Computed properties of Sn2BiSbS5 (Cm)

This crystal was modelled from Sn2BiSbSe5 (Cm; itself made from Ge2Sb2Te5 by substitution) by replacing Se by S.

Structure relaxed by r2SCAN in the program VASP. Also run on that structure: the hybrid HSE06 (VASP). Relaxed separately: PBEsol (VASP) and the machine-learned potential PET-OMAD-S+D3(BJ).

Computing times, on virtual CPUs of a shared Intel Xeon server
Method | k-points | One run
r2SCAN (VASP) | 5×5×4 | not given
r2SCAN (GPAW) | 5×5×4 | 14 min on 4 CPUs
PBEsol (VASP) | 5×5×4 | not given
r2SCAN-L (VASP) | 5×5×4 | not given
mBJ (VASP) | 5×5×4 | not given
PBE0 (VASP) | 3×3×2 | not given
HSE06 (VASP) | 3×3×2 | not given
PET-OMAD-S+D3(BJ) | n/a | under 1 s on 1 CPU
One run is the wall time to compute the 9-atom cell from scratch, at fixed geometry with those k-points, plus any analysis of its bands, orbitals and charges, which differs between methods.

Spin-orbit coupling is left out of the properties listed below, though the crystal holds Bi and Sb. The formation energy's elemental references include the S8 molecule.

data_Sn2BiSbS5
_symmetry_space_group_name_H-M 'Cm'
_symmetry_Int_Tables_number 8
_cell_length_a 12.98
_cell_length_b 5.665
_cell_length_c 9.137
_cell_angle_alpha 90
_cell_angle_beta 134.5
_cell_angle_gamma 90
loop_
_atom_site_label
_atom_site_fract_x
_atom_site_fract_y
_atom_site_fract_z
S1 0.8084 0 0.4207
S2 0.4131 0 0.2216
S3 0.0023 0 0.9885
S4 0.5728 0 0.7617
S5 0.2216 0 0.6054
Sn1 0.4862 0 0.0019
Sn2 0.0921 0 0.8101
Sb1 0.3161 0 0.412
Bi1 0.6874 0 0.578

Sn has 6 S at 2.58 to 3.28 Å; Bi has 6 S at 2.65 to 3.05 Å; Sb has 6 S at 2.53 to 3.08 Å.

Method | Band gap (eV) | Formation energy (eV/atom) | Volume per atom (Å³) | Bulk modulus (GPa)
r2SCAN | 0.11 | −0.340 | 26.62 | n/a
HSE06 | 0.25 | n/a | n/a | n/a
PBEsol | 0.00 | −0.356 | 25.28 | n/a
PET-OMAD-S+D3(BJ) | n/a | −0.479 | 23.99 | 49

At 0 K, PET-OMAD-S+D3(BJ) finds no imaginary vibration in a supercell of 72 atoms.